Trigonal Pb3Sn2S3Se2 from first principles

The starting structure is that of PbS (Fm-3m), with 2/5 of the S replaced by Se and 2/5 of the Pb replaced by Sn in one ordered arrangement.

We optimised the atoms and lattice with plane-wave HSE06 in our DFT code, keeping the symmetry. We then ran the hybrid r2SCANh+SOC (our DFT code) on the result. For comparison we relaxed it with r2SCAN (our DFT code).

Computing times, on virtual CPUs of a shared AMD EPYC server
Method | k-points | One run
HSE06 (our DFT code) | 7×7×7 | 59 s on 16 CPUs
HSE06 (VASP) | 4×4×4 | not given
r2SCAN (our DFT code) | 7×7×7 | 2.3 min on 1 CPU
OFR2 (VASP) | 7×7×7 | not given
r2SCANh+SOC (our DFT code) | 4×4×4 | 5.3 min on 12 CPUs
One run is the wall time to compute the 10-atom cell from scratch, at fixed geometry with those k-points, plus any analysis of its bands, orbitals and charges, which differs between methods. Semilocal runs correct the energies, forces and stresses of HSE06 (VASP) for a coarse k-mesh, and a single run's time leaves them out.

The formation energy's elemental references include the S8 molecule. r2SCANh is a global hybrid on r2SCAN.

Trigonal, R3m (No. 160, hexagonal axes), with a = 4.235 Å, c = 51.857 Å
S 3a (0, 0, 0.3007), 3a (0, 0, 0.5005), 3a (0, 0, 0.1008)
Se 3a (0, 0, 0.8986), 3a (0, 0, 0.6988)
Sn 3a (0, 0, 0.9987), 3a (0, 0, 0.1985)
Pb 3a (0, 0, 0.6012), 3a (0, 0, 0.8008), 3a (0, 0, 0.4014)

Sn has 3 S at 2.93 to 2.94 and 3 Se at 3.00 Å.

The polar vibrations of monochalcogenides of Ge, Sn or Pb are sensitive to the pseudopotential, the basis and, with a narrow gap or none, the k-mesh. Under one functional, two programs can differ on them by tens of cm⁻¹, and even on whether the cell is stable, so a difference between methods needn't come from the functional. At 0 K, PBEsol in our DFT code finds no imaginary vibration at the zone centre, though r2SCAN finds it unstable, with imaginary vibration at the zone centre (down to 40i cm⁻¹).

Method | Band gap (eV) | Formation energy (eV/atom) | Volume per atom (Å³)
HSE06 | 0.34 | −0.492 | 26.84
r2SCAN | 0.20 | −0.571 | 26.90
r2SCANh+SOC | 0.16 | n/a | n/a

In HSE06 the gap is direct; the valence edge is mainly S p, Se p, Sn s and Pb s; the conduction edge is mainly Pb p and Sn p. mBJ+SOC in the program VASP has no result, as it failed a test of convergence.